Relaxed structures: Nb6AlAs

In Nb6AlAs, every As atom was replaced by P, Sb or Bi. Each began in the structure of Nb6AlAs, and the atoms and the lattice relaxed within its symmetry.

Nb6AlSb (Pm-3), relaxed in PBEsol (VASP):
{"group": "Pm-3", "cell": {"a": 5.191}, "sites": [["Al", "1a", 0, 0, 0], ["Nb", "6g", 0, 0.2449, 0.5], ["Sb", "1b", 0.5, 0.5, 0.5]]}

Nb6AlSb (Pm-3), held on the lattice of Nb6AlAs, relaxed in PBEsol (VASP):
{"group": "Pm-3", "cell": {"a": 5.11}, "sites": [["Al", "1a", 0, 0, 0], ["Nb", "6g", 0, 0.2449, 0.5], ["Sb", "1b", 0.5, 0.5, 0.5]]}
